Relaxed structures: Si3C

In Si3C, every Si atom was replaced by Ge or Sn. Each began in the structure of Si3C, and the atoms and the lattice relaxed within its symmetry.

Si3C (P-3m1), relaxed in TM (VASP):
{"group": "P-3m1", "cell": {"a": 3.343, "c": 11.777}, "sites": [["C", "2d", "1/3", "2/3", 0.7084], ["Si", "2d", "1/3", "2/3", 0.0483], ["Si", "2d", "1/3", "2/3", 0.2462], ["Si", "2d", "1/3", "2/3", 0.5474]]}

Ge3C (P-3m1), relaxed in PBEsol (our DFT code):
{"group": "P-3m1", "cell": {"a": 3.585, "c": 12.221}, "sites": [["C", "2d", "1/3", "2/3", 0.7076], ["Ge", "2d", "1/3", "2/3", 0.0443], ["Ge", "2d", "1/3", "2/3", 0.2449], ["Ge", "2d", "1/3", "2/3", 0.5445]]}

Ge3C (P-3m1), relaxed in LDA (VASP):
{"group": "P-3m1", "cell": {"a": 3.576, "c": 12.2}, "sites": [["C", "2d", "1/3", "2/3", 0.708], ["Ge", "2d", "1/3", "2/3", 0.0444], ["Ge", "2d", "1/3", "2/3", 0.2446], ["Ge", "2d", "1/3", "2/3", 0.5445]]}

Ge3C (P-3m1), relaxed in r2SCAN (our DFT code):
{"group": "P-3m1", "cell": {"a": 3.61, "c": 12.163}, "sites": [["C", "2d", "1/3", "2/3", 0.7075], ["Ge", "2d", "1/3", "2/3", 0.042], ["Ge", "2d", "1/3", "2/3", 0.2432], ["Ge", "2d", "1/3", "2/3", 0.5432]]}

Ge3C (P-3m1), relaxed in TM (VASP):
{"group": "P-3m1", "cell": {"a": 3.572, "c": 12.176}, "sites": [["C", "2d", "1/3", "2/3", 0.7087], ["Ge", "2d", "1/3", "2/3", 0.0441], ["Ge", "2d", "1/3", "2/3", 0.2432], ["Ge", "2d", "1/3", "2/3", 0.5447]]}

Ge3C (P-3m1), relaxed in HSE06 (our DFT code):
{"group": "P-3m1", "cell": {"a": 3.602, "c": 12.17}, "sites": [["C", "2d", "1/3", "2/3", 0.7076], ["Ge", "2d", "1/3", "2/3", 0.0422], ["Ge", "2d", "1/3", "2/3", 0.2435], ["Ge", "2d", "1/3", "2/3", 0.5438]]}

Ge3C (P-3m1), relaxed in HSE12s (our DFT code):
{"group": "P-3m1", "cell": {"a": 3.592, "c": 12.155}, "sites": [["C", "2d", "1/3", "2/3", 0.7076], ["Ge", "2d", "1/3", "2/3", 0.0424], ["Ge", "2d", "1/3", "2/3", 0.2436], ["Ge", "2d", "1/3", "2/3", 0.5439]]}

Sn3C (P-3m1), unstable to distortion according to a learned potential, relaxed in PBEsol (our DFT code):
{"group": "P-3m1", "cell": {"a": 3.449, "c": 17.861}, "sites": [["C", "2d", "1/3", "2/3", 0.7118], ["Sn", "2d", "1/3", "2/3", 0.0761], ["Sn", "2d", "1/3", "2/3", 0.2439], ["Sn", "2d", "1/3", "2/3", 0.5893]]}

Sn3C (P-3m1), unstable to distortion according to a learned potential, relaxed in LDA (VASP):
{"group": "P-3m1", "cell": {"a": 3.435, "c": 17.747}, "sites": [["C", "2d", "1/3", "2/3", 0.7113], ["Sn", "2d", "1/3", "2/3", 0.076], ["Sn", "2d", "1/3", "2/3", 0.2438], ["Sn", "2d", "1/3", "2/3", 0.5885]]}

Sn3C (P-3m1), unstable to distortion according to a learned potential, relaxed in r2SCAN (our DFT code):
{"group": "P-3m1", "cell": {"a": 3.456, "c": 18.577}, "sites": [["C", "2d", "1/3", "2/3", 0.715], ["Sn", "2d", "1/3", "2/3", 0.08], ["Sn", "2d", "1/3", "2/3", 0.2414], ["Sn", "2d", "1/3", "2/3", 0.598]]}

Sn3C (P-3m1), unstable to distortion according to a learned potential, relaxed in HSE06 (our DFT code):
{"group": "P-3m1", "cell": {"a": 3.444, "c": 18.397}, "sites": [["C", "2d", "1/3", "2/3", 0.7143], ["Sn", "2d", "1/3", "2/3", 0.0789], ["Sn", "2d", "1/3", "2/3", 0.242], ["Sn", "2d", "1/3", "2/3", 0.5966]]}

Sn3C (P-3m1), unstable to distortion according to a learned potential, relaxed in HSE12s (our DFT code):
{"group": "P-3m1", "cell": {"a": 3.44, "c": 18.377}, "sites": [["C", "2d", "1/3", "2/3", 0.7145], ["Sn", "2d", "1/3", "2/3", 0.079], ["Sn", "2d", "1/3", "2/3", 0.2422], ["Sn", "2d", "1/3", "2/3", 0.5968]]}

Ge3C (P-3m1), held on the lattice of Si3C, relaxed in PBEsol (our DFT code):
{"group": "P-3m1", "cell": {"a": 3.37, "c": 11.782}, "sites": [["C", "2d", "1/3", "2/3", 0.7105], ["Ge", "2d", "1/3", "2/3", 0.0483], ["Ge", "2d", "1/3", "2/3", 0.2439], ["Ge", "2d", "1/3", "2/3", 0.548]]}

Ge3C (P-3m1), held on the lattice of Si3C, relaxed in LDA (VASP):
{"group": "P-3m1", "cell": {"a": 3.36, "c": 11.728}, "sites": [["C", "2d", "1/3", "2/3", 0.7111], ["Ge", "2d", "1/3", "2/3", 0.0482], ["Ge", "2d", "1/3", "2/3", 0.2436], ["Ge", "2d", "1/3", "2/3", 0.5478]]}

Ge3C (P-3m1), held on the lattice of Si3C, relaxed in r2SCAN (our DFT code):
{"group": "P-3m1", "cell": {"a": 3.404, "c": 11.733}, "sites": [["C", "2d", "1/3", "2/3", 0.7101], ["Ge", "2d", "1/3", "2/3", 0.0461], ["Ge", "2d", "1/3", "2/3", 0.2433], ["Ge", "2d", "1/3", "2/3", 0.5458]]}

Ge3C (P-3m1), held on the lattice of Si3C, relaxed in TM (VASP):
{"group": "P-3m1", "cell": {"a": 3.339, "c": 11.791}, "sites": [["C", "2d", "1/3", "2/3", 0.7115], ["Ge", "2d", "1/3", "2/3", 0.0493], ["Ge", "2d", "1/3", "2/3", 0.2428], ["Ge", "2d", "1/3", "2/3", 0.5499]]}

Ge3C (P-3m1), held on the lattice of Si3C, relaxed in HSE06 (our DFT code):
{"group": "P-3m1", "cell": {"a": 3.399, "c": 11.706}, "sites": [["C", "2d", "1/3", "2/3", 0.7104], ["Ge", "2d", "1/3", "2/3", 0.046], ["Ge", "2d", "1/3", "2/3", 0.2434], ["Ge", "2d", "1/3", "2/3", 0.5465]]}

Ge3C (P-3m1), held on the lattice of Si3C, relaxed in HSE12s (our DFT code):
{"group": "P-3m1", "cell": {"a": 3.392, "c": 11.688}, "sites": [["C", "2d", "1/3", "2/3", 0.7104], ["Ge", "2d", "1/3", "2/3", 0.0461], ["Ge", "2d", "1/3", "2/3", 0.2436], ["Ge", "2d", "1/3", "2/3", 0.5466]]}
